Mg3Cd3Zn2O8 (P4mm)

The starting structure is that of Mg3ZnO4 (P4/mmm), with 1/2 of the Mg replaced by Cd in one ordered arrangement.

Method
The geometry is from r2SCAN (our DFT code, 500 eV cutoff) under symmetry constraints. Values from the hybrid HSE06 (our DFT code) and PBEsol (our DFT code) follow a separate relaxation.

Computing times, on virtual CPUs of a shared AMD EPYC server
Method | k-points | One run
r2SCAN (our DFT code) | 9×9×2 | 2.3 min on 1 CPU
r2SCAN (VASP) | 9×9×2 | not given
PBEsol (our DFT code) | 9×9×2 | 61 s on 1 CPU
r2SCAN (our DFT code, second run) | 9×9×2 | 64 s on 1 CPU
mTASK (VASP) | 9×9×2 | not given
M05-2X (VASP) | 5×5×1 | not given
HSE06 (our DFT code) | 9×9×2 | 2.3 min on 6 CPUs
One run is the wall time to compute the 16-atom cell from scratch, at fixed geometry with those k-points, plus any analysis of its bands, orbitals and charges, which differs between methods.

Structure
The crystal is tetragonal (P4mm). Its primitive cell in extended XYZ format, in Å:
16
Lattice="3.1578 0 0 0 3.1578 0 0 0 17.6928" pbc="T T T"
O 0 0 2.308
O 1.579 1.579 17.664
O 0 0 6.576
O 1.579 1.579 4.571
O 0 0 10.83
O 1.579 1.579 8.609
O 0 0 15.667
O 1.579 1.579 13.476
Mg 1.579 1.579 6.588
Mg 0 0 4.505
Mg 1.579 1.579 15.632
Zn 0 0 0.018
Zn 0 0 8.622
Cd 1.579 1.579 2.25
Cd 0 0 13.326
Cd 1.579 1.579 10.901

Properties
Property | r2SCAN | HSE06 | PBEsol
Band gap (eV) | 0.69 | 1.55 | 0.14
Formation energy (eV/atom) | −1.881 | −1.709 | −1.703
Volume per atom (Å³) | 11.03 | 11.03 | 10.99
Bulk modulus (GPa) | n/a | n/a | 152
Harmonic-mean electron mass (m_e) | 0.289 | 0.303 | n/a
Harmonic-mean hole mass (m_e) | 0.72 | 0.68 | n/a

In r2SCAN the gap is indirect; the valence edge is mainly O p; the conduction edge is mainly Cd s and O s. M05-2X typically makes a semiconductor's gap 2.1 eV too wide. The hybrid M05-2X in the program VASP disagrees on the band gap, giving 5.24 eV.

Stability
At 0 K, PBEsol finds no imaginary vibration at the zone centre, though the machine-learned potential MACE-MPA-0 finds a vibration that is very soft or unstable.